Relaxed structures: WTi3O8

Biaxial strain was applied to WTi3O8 in the (001) plane. Positive strain is tensile. Indices refer to the conventional cell of the ordered crystal (Cm). On the tetragonal axes of the simpler crystal in which Ti and W aren't told apart, (001) is of the type {101}. The atoms and the rest of the lattice relaxed, so that the only stress is the imposed one.

WTi3O8 (Cm), relaxed in r2SCAN (VASP):
{"group": "Cm", "cell": {"a": 9.949, "b": 3.942, "c": 7.561, "beta": 112.29}, "sites": [["O", "2a", 0.0188, 0.5, 0.5089], ["O", "2a", 0.0359, 0.5, 0.0185], ["O", "2a", 0.212, 0, 0.1063], ["O", "2a", 0.2281, 0, 0.6134], ["O", "2a", 0.2862, 0.5, 0.8925], ["O", "2a", 0.2873, 0.5, 0.394], ["O", "2a", 0.4675, 0.5, 0.2376], ["O", "2a", 0.4697, 0.5, 0.7313], ["Ti", "2a", 0.0023, 0, 0.9994], ["Ti", "2a", 0.2354, 0.5, 0.6176], ["Ti", "2a", 0.2414, 0.5, 0.1218], ["W", "2a", 0.0154, 0, 0.5087]]}

WTi3O8 (Cm), relaxed in PBEsol (SIESTA):
{"group": "Cm", "cell": {"a": 9.884, "b": 3.931, "c": 7.534, "beta": 112.38}, "sites": [["O", "2a", 0.029, 0, 0.2675], ["O", "2a", 0.0309, 0, 0.7621], ["O", "2a", 0.2132, 0, 0.6064], ["O", "2a", 0.2146, 0, 0.1079], ["O", "2a", 0.2699, 0.5, 0.3855], ["O", "2a", 0.287, 0.5, 0.8934], ["O", "2a", 0.4658, 0, 0.9822], ["O", "2a", 0.4828, 0, 0.4919], ["Ti", "2a", 0.26, 0, 0.8795], ["Ti", "2a", 0.2655, 0, 0.3826], ["Ti", "2a", 0.497, 0.5, 0.9999], ["W", "2a", 0.4842, 0.5, 0.4912]]}

WTi3O8 (Cm), -0.8% biaxial strain in the (001) plane, relaxed in LDA (Quantum ESPRESSO):
{"group": "Cm", "cell": {"a": 9.697, "b": 3.87, "c": 7.52, "beta": 112.28}, "sites": [["O", "2a", 0.0286, 0, 0.2675], ["O", "2a", 0.0305, 0, 0.7628], ["O", "2a", 0.2147, 0, 0.6066], ["O", "2a", 0.2165, 0, 0.1081], ["O", "2a", 0.2668, 0.5, 0.3838], ["O", "2a", 0.2855, 0.5, 0.8921], ["O", "2a", 0.4676, 0, 0.9836], ["O", "2a", 0.4842, 0, 0.4936], ["Ti", "2a", 0.2584, 0, 0.8772], ["Ti", "2a", 0.2637, 0, 0.3804], ["Ti", "2a", 0.4989, 0.5, 0.0021], ["W", "2a", 0.4844, 0.5, 0.4924]]}

WTi3O8 (Cm), -0.8% biaxial strain in the (001) plane, relaxed in PBEsol (SIESTA):
{"group": "Cm", "cell": {"a": 9.797, "b": 3.899, "c": 7.565, "beta": 112.16}, "sites": [["O", "2a", 0.0283, 0, 0.2678], ["O", "2a", 0.0302, 0, 0.7622], ["O", "2a", 0.2144, 0, 0.6062], ["O", "2a", 0.2155, 0, 0.1077], ["O", "2a", 0.2682, 0.5, 0.3842], ["O", "2a", 0.2859, 0.5, 0.8922], ["O", "2a", 0.4668, 0, 0.9832], ["O", "2a", 0.484, 0, 0.4935], ["Ti", "2a", 0.2588, 0, 0.8773], ["Ti", "2a", 0.2647, 0, 0.3811], ["Ti", "2a", 0.4986, 0.5, 0.0022], ["W", "2a", 0.4846, 0.5, 0.4925]]}

WTi3O8 (Cm), -1.6% biaxial strain in the (001) plane, relaxed in LDA (Quantum ESPRESSO):
{"group": "Cm", "cell": {"a": 9.618, "b": 3.838, "c": 7.548, "beta": 112.0}, "sites": [["O", "2a", 0.0146, 0.5, 0.5047], ["O", "2a", 0.0317, 0.5, 0.0155], ["O", "2a", 0.2155, 0, 0.109], ["O", "2a", 0.2345, 0, 0.6174], ["O", "2a", 0.2827, 0.5, 0.8921], ["O", "2a", 0.2842, 0.5, 0.3937], ["O", "2a", 0.4703, 0.5, 0.2371], ["O", "2a", 0.4722, 0.5, 0.7322], ["Ti", "2a", 0.2368, 0.5, 0.6212], ["Ti", "2a", 0.2428, 0.5, 0.1253], ["Ti", "2a", 0.4999, 0.5, 0.9956], ["W", "2a", 0.0151, 0, 0.5062]]}

WTi3O8 (Cm), -1.6% biaxial strain in the (001) plane, relaxed in PBEsol (SIESTA):
{"group": "Cm", "cell": {"a": 9.717, "b": 3.867, "c": 7.594, "beta": 111.89}, "sites": [["O", "2a", 0.0275, 0, 0.2681], ["O", "2a", 0.0295, 0, 0.7625], ["O", "2a", 0.2154, 0, 0.6058], ["O", "2a", 0.2164, 0, 0.1074], ["O", "2a", 0.2668, 0.5, 0.383], ["O", "2a", 0.2849, 0.5, 0.8911], ["O", "2a", 0.4676, 0, 0.9843], ["O", "2a", 0.4852, 0, 0.4952], ["Ti", "2a", 0.2576, 0, 0.8745], ["Ti", "2a", 0.2641, 0, 0.3792], ["Ti", "2a", 0.5, 0.5, 0.0047], ["W", "2a", 0.485, 0.5, 0.4941]]}

WTi3O8 (Cm), -2.4% biaxial strain in the (001) plane, relaxed in LDA (Quantum ESPRESSO) (doubtful: the cell's symmetry or starting geometry may have kept it from a lower structure):
{"group": "Cm", "cell": {"a": 9.537, "b": 3.807, "c": 7.801, "beta": 112.16}, "sites": [["O", "2a", 0.0126, 0, 0.2527], ["O", "2a", 0.0285, 0, 0.7642], ["O", "2a", 0.2228, 0, 0.1097], ["O", "2a", 0.2285, 0, 0.6177], ["O", "2a", 0.2803, 0.5, 0.886], ["O", "2a", 0.2827, 0.5, 0.3957], ["O", "2a", 0.4698, 0, 0.9859], ["O", "2a", 0.4771, 0, 0.4852], ["Ti", "2a", 0.0026, 0, 0.0018], ["Ti", "2a", 0.2303, 0, 0.3618], ["Ti", "2a", 0.2522, 0, 0.8833], ["W", "2a", 0.0127, 0, 0.506]]}

WTi3O8 (Cm), -2.4% biaxial strain in the (001) plane, relaxed in r2SCAN (VASP) (doubtful: the cell's symmetry or starting geometry may have kept it from a lower structure):
{"group": "Cm", "cell": {"a": 9.699, "b": 3.848, "c": 7.886, "beta": 111.48}, "sites": [["O", "2a", 0.0157, 0, 0.2525], ["O", "2a", 0.0341, 0, 0.7664], ["O", "2a", 0.2177, 0, 0.1061], ["O", "2a", 0.2235, 0, 0.6178], ["O", "2a", 0.2833, 0.5, 0.8878], ["O", "2a", 0.284, 0.5, 0.3968], ["O", "2a", 0.4679, 0, 0.984], ["O", "2a", 0.4767, 0, 0.484], ["Ti", "2a", 0.001, 0, 0.0002], ["Ti", "2a", 0.2307, 0, 0.3649], ["Ti", "2a", 0.2533, 0, 0.8855], ["W", "2a", 0.0122, 0, 0.5041]]}

WTi3O8 (Cm), -2.4% biaxial strain in the (001) plane, relaxed in PBEsol (SIESTA) (doubtful: the cell's symmetry or starting geometry may have kept it from a lower structure):
{"group": "Cm", "cell": {"a": 9.635, "b": 3.836, "c": 7.859, "beta": 112.07}, "sites": [["O", "2a", 0.0217, 0.5, 0.5144], ["O", "2a", 0.0306, 0.5, 0.0147], ["O", "2a", 0.2165, 0, 0.6036], ["O", "2a", 0.219, 0, 0.1134], ["O", "2a", 0.2733, 0.5, 0.383], ["O", "2a", 0.2783, 0.5, 0.8909], ["O", "2a", 0.4701, 0.5, 0.2355], ["O", "2a", 0.487, 0.5, 0.7472], ["Ti", "2a", 0.2476, 0.5, 0.1158], ["Ti", "2a", 0.2704, 0.5, 0.6384], ["Ti", "2a", 0.4979, 0.5, 0.9986], ["W", "2a", 0.4874, 0.5, 0.4943]]}

WTi3O8 (Cm), -2.4% biaxial strain in the (001) plane, other dimensions held, relaxed in LDA (Quantum ESPRESSO):
{"group": "Cm", "cell": {"a": 9.546, "b": 3.807, "c": 7.468, "beta": 112.05}, "sites": [["O", "2a", 0.0272, 0, 0.2667], ["O", "2a", 0.0293, 0, 0.7633], ["O", "2a", 0.2163, 0, 0.6067], ["O", "2a", 0.2189, 0, 0.1087], ["O", "2a", 0.263, 0.5, 0.3816], ["O", "2a", 0.2834, 0.5, 0.8905], ["O", "2a", 0.4702, 0, 0.9849], ["O", "2a", 0.4867, 0, 0.4959], ["Ti", "2a", 0.0002, 0, 0.0038], ["Ti", "2a", 0.2577, 0, 0.8754], ["Ti", "2a", 0.2634, 0, 0.3794], ["W", "2a", 0.4837, 0.5, 0.4931]]}

WTi3O8 (Cm), -2.4% biaxial strain in the (001) plane, other dimensions held, relaxed in PBEsol (SIESTA):
{"group": "Cm", "cell": {"a": 9.645, "b": 3.836, "c": 7.508, "beta": 111.87}, "sites": [["O", "2a", 0.027, 0, 0.2672], ["O", "2a", 0.0291, 0, 0.763], ["O", "2a", 0.2158, 0, 0.6062], ["O", "2a", 0.2179, 0, 0.1081], ["O", "2a", 0.2645, 0.5, 0.3821], ["O", "2a", 0.2838, 0.5, 0.8906], ["O", "2a", 0.4693, 0, 0.9847], ["O", "2a", 0.4864, 0, 0.496], ["Ti", "2a", 0.2581, 0, 0.875], ["Ti", "2a", 0.2644, 0, 0.3795], ["Ti", "2a", 0.4999, 0.5, 0.0041], ["W", "2a", 0.4838, 0.5, 0.4934]]}
